Relaxed structures: SiC

A uniaxial stress strained SiC along [1-100]. Positive strain is tensile. The atoms and the rest of the lattice relaxed, so that the only stress is the imposed one.

SiC (R3m), relaxed in r2SCAN (VASP):
{"group": "R3m", "cell": {"a": 3.077, "c": 37.765}, "sites": [["C", "3a", 0, 0, 0.05], ["C", "3a", 0, 0, 0.1834], ["C", "3a", 0, 0, 0.3168], ["C", "3a", 0, 0, 0.5836], ["C", "3a", 0, 0, 0.7835], ["Si", "3a", 0, 0, 0], ["Si", "3a", 0, 0, 0.1334], ["Si", "3a", 0, 0, 0.2668], ["Si", "3a", 0, 0, 0.5334], ["Si", "3a", 0, 0, 0.7334]]}

SiC (R3m), -1.6% uniaxial strain along [1-100], relaxed in r2SCAN (VASP):
{"group": "Cm", "cell": {"a": 5.245, "b": 3.088, "c": 12.724, "beta": 97.97}, "sites": [["C", "2a", 0.0488, 0, 0.1499], ["C", "2a", 0.0875, 0.5, 0.7505], ["C", "2a", 0.1834, 0, 0.5499], ["C", "2a", 0.2797, 0.5, 0.3504], ["C", "2a", 0.3181, 0, 0.9501], ["Si", "2a", 0.0355, 0.5, 0.6004], ["Si", "2a", 0.1316, 0, 0.4003], ["Si", "2a", 0.2306, 0.5, 0.2003], ["Si", "2a", 0.2691, 0, 0.8004], ["Si", "2a", 0.4998, 0.5, 0.0002]]}

SiC (R3m), -0.8% uniaxial strain along [1-100], relaxed in r2SCAN (VASP):
{"group": "Cm", "cell": {"a": 5.287, "b": 3.082, "c": 12.719, "beta": 98.0}, "sites": [["C", "2a", 0.0494, 0, 0.1499], ["C", "2a", 0.0854, 0.5, 0.7506], ["C", "2a", 0.1834, 0, 0.55], ["C", "2a", 0.2817, 0.5, 0.3505], ["C", "2a", 0.3174, 0, 0.9502], ["Si", "2a", 0.0344, 0.5, 0.6003], ["Si", "2a", 0.1325, 0, 0.4002], ["Si", "2a", 0.2321, 0.5, 0.2002], ["Si", "2a", 0.2679, 0, 0.8003], ["Si", "2a", 0.4999, 0.5, 0.0001]]}

SiC (R3m), +0.8% uniaxial strain along [1-100], relaxed in r2SCAN (VASP):
{"group": "Cm", "cell": {"a": 5.373, "b": 3.073, "c": 12.707, "beta": 98.07}, "sites": [["C", "2a", 0.0505, 0, 0.15], ["C", "2a", 0.0818, 0.5, 0.7507], ["C", "2a", 0.1833, 0, 0.5501], ["C", "2a", 0.2852, 0.5, 0.3506], ["C", "2a", 0.3162, 0, 0.9503], ["Si", "2a", 0.0001, 0, 0.9999], ["Si", "2a", 0.0325, 0.5, 0.6002], ["Si", "2a", 0.1342, 0, 0.4001], ["Si", "2a", 0.2346, 0.5, 0.2001], ["Si", "2a", 0.2657, 0, 0.8002]]}

SiC (R3m), +0.8% uniaxial strain along [1-100], relaxed in PBEsol (VASP):
{"group": "Cm", "cell": {"a": 5.378, "b": 3.075, "c": 12.715, "beta": 98.07}, "sites": [["C", "2a", 0.0506, 0, 0.1501], ["C", "2a", 0.0817, 0.5, 0.7507], ["C", "2a", 0.1834, 0, 0.5502], ["C", "2a", 0.2854, 0.5, 0.3506], ["C", "2a", 0.3161, 0, 0.9503], ["Si", "2a", 0.0001, 0, 0.9999], ["Si", "2a", 0.0324, 0.5, 0.6002], ["Si", "2a", 0.1342, 0, 0.4], ["Si", "2a", 0.2347, 0.5, 0.2], ["Si", "2a", 0.2656, 0, 0.8002]]}

SiC (R3m), +1.6% uniaxial strain along [1-100], relaxed in r2SCAN (VASP):
{"group": "Cm", "cell": {"a": 5.415, "b": 3.068, "c": 12.701, "beta": 98.11}, "sites": [["C", "2a", 0.051, 0, 0.1501], ["C", "2a", 0.0802, 0.5, 0.7508], ["C", "2a", 0.1833, 0, 0.5502], ["C", "2a", 0.2868, 0.5, 0.3507], ["C", "2a", 0.3156, 0, 0.9504], ["Si", "2a", 0.0001, 0, 0.9999], ["Si", "2a", 0.0317, 0.5, 0.6001], ["Si", "2a", 0.135, 0, 0.4], ["Si", "2a", 0.2356, 0.5, 0.2], ["Si", "2a", 0.2647, 0, 0.8001]]}

SiC (R3m), +1.6% uniaxial strain along [1-100], relaxed in PBEsol (VASP):
{"group": "Cm", "cell": {"a": 5.42, "b": 3.07, "c": 12.708, "beta": 98.1}, "sites": [["C", "2a", 0.0511, 0, 0.1502], ["C", "2a", 0.0799, 0.5, 0.7508], ["C", "2a", 0.1834, 0, 0.5502], ["C", "2a", 0.2871, 0.5, 0.3507], ["C", "2a", 0.3155, 0, 0.9504], ["Si", "2a", 0.0002, 0, 0.9998], ["Si", "2a", 0.0315, 0.5, 0.6001], ["Si", "2a", 0.135, 0, 0.4], ["Si", "2a", 0.2358, 0.5, 0.2], ["Si", "2a", 0.2646, 0, 0.8001]]}

SiC (R3m), +1.6% uniaxial strain along [1-100], other dimensions held, relaxed in r2SCAN (VASP):
{"group": "Cm", "cell": {"a": 5.415, "b": 3.077, "c": 12.717, "beta": 98.16}, "sites": [["C", "2a", 0.0509, 0, 0.1501], ["C", "2a", 0.0807, 0.5, 0.7508], ["C", "2a", 0.1833, 0, 0.5502], ["C", "2a", 0.2863, 0.5, 0.3507], ["C", "2a", 0.3158, 0, 0.9504], ["Si", "2a", 0.0001, 0, 0.9999], ["Si", "2a", 0.032, 0.5, 0.6001], ["Si", "2a", 0.1347, 0, 0.4], ["Si", "2a", 0.2353, 0.5, 0.2], ["Si", "2a", 0.265, 0, 0.8001]]}

SiC (R3m), +1.6% uniaxial strain along [1-100], other dimensions held, relaxed in PBEsol (VASP):
{"group": "Cm", "cell": {"a": 5.42, "b": 3.08, "c": 12.727, "beta": 98.16}, "sites": [["C", "2a", 0.0509, 0, 0.1502], ["C", "2a", 0.0805, 0.5, 0.7508], ["C", "2a", 0.1833, 0, 0.5502], ["C", "2a", 0.2864, 0.5, 0.3507], ["C", "2a", 0.3157, 0, 0.9504], ["Si", "2a", 0.0001, 0, 0.9998], ["Si", "2a", 0.0319, 0.5, 0.6001], ["Si", "2a", 0.1347, 0, 0.4], ["Si", "2a", 0.2354, 0.5, 0.2], ["Si", "2a", 0.265, 0, 0.8001]]}
